C12H12I4CuN2 (P-1)

This crystal was derived from C12H12Cl4CuN2 (P-1) by replacing Cl by I.

How was it computed?
The geometry is from r2SCAN+D3(BJ) (our DFT code, 500 eV cutoff) under symmetry constraints. Values from the hybrid HSE06+D3(BJ) (our DFT code) and BEEF-vdW (VASP) follow a separate relaxation.

Computing times, on virtual CPUs of a shared AMD EPYC server
Method | k-points | One run
r2SCAN+D3(BJ) (our DFT code) | 5×5×4 | 2.4 min on 2 CPUs
BEEF-vdW (VASP) | 5×5×4 | not given
r2SCAN+D3(BJ)-ATM (our DFT code) | 5×5×4 | 76 s on 2 CPUs
HSE06+D3(BJ) (our DFT code) | 5×5×4 | 1.9 min on 8 CPUs
PBEsol+DMFT (w2dynamics) | 6×6×4 | not given
One run is the wall time to compute the 31-atom cell from scratch, at fixed geometry with those k-points, plus any analysis of its bands, orbitals and charges, which differs between methods. DMFT's k-points and times are for primitive cells, which can have fewer atoms, and one run covers its bands and all the iterations of its loop.

The formation energy's elemental references include diamond-cubic C and the I2 molecule. HSE06+D3(BJ) (our DFT code): In tests on layered crystals, this functional made a layer's own lattice about 1% too small, and put the layers about 3% too close. HSE06+D3(BJ) tends to make a metal's bands too wide and its moments too large, so a GGA is often nearer to measurement. BEEF-vdW is a GGA with nonlocal correlation for dispersion forces, fitted with surface chemistry in mind. The density of states is a broadened average over interpolated bands, and can be 20% or more from the value at the Fermi level itself. A review of the runs doubts the band gap and density of states from BEEF-vdW (VASP), r2SCAN+D3(BJ) (our DFT code), r2SCAN+D3(BJ)-ATM (our DFT code) and HSE06+D3(BJ) (our DFT code), as a missing or small moment may come from starting with too little spin, or none.

Where are the atoms?
Triclinic, P-1 (No. 2), with a = 6.918 Å, b = 7.701 Å, c = 8.803 Å, α = 72.2°, β = 72.2°, γ = 76.9°
H 2i (0.647, 0.120, 0.257), 2i (0.350, 0.819, 0.018), 2i (0.200, 0.070, 0.165), 2i (0.068, 0.422, 0.709), 2i (0.224, 0.158, 0.584), 2i (0.027, 0.370, 0.167)
C 2i (0.713, 0.044, 0.042), 2i (0.204, 0.096, 0.036), 2i (0.123, 0.270, 0.949), 2i (0.130, 0.294, 0.783), 2i (0.215, 0.150, 0.710), 2i (0.035, 0.413, 0.036)
N 2i (0.710, 0.013, 0.201)
I 2i (0.784, 0.194, 0.513), 2i (0.414, 0.443, 0.254)
Cu 1h (1/2, 1/2, 1/2)

What does the calculation predict?
Property | r2SCAN+D3(BJ) | HSE06+D3(BJ) | BEEF-vdW
Formation energy (eV/atom) | −0.155 | −0.137 | −0.132
Volume per atom (Å³) | 13.56 | 13.28 | 15.54
Density of states within 0.4 eV of E_F (states/eV per atom) | 0.11 | 0.05 | 0.15

It has no band gap in r2SCAN+D3(BJ), and the states at the Fermi level are mainly I p and C p. It has none in HSE06+D3(BJ) either. Dynamical mean-field theory (PBEsol+DMFT in w2dynamics; U = 9.4 eV and J = 0.98 eV on Cu d; a static U of 3 eV on I p and 6 eV on N p) describes the paramagnet at 600 K. Such results depend on U and J, and some true Mott insulators stay metals. The paramagnet is a Fermi liquid. It has a mass enhancement of 1.0 and no large unscreened d moment.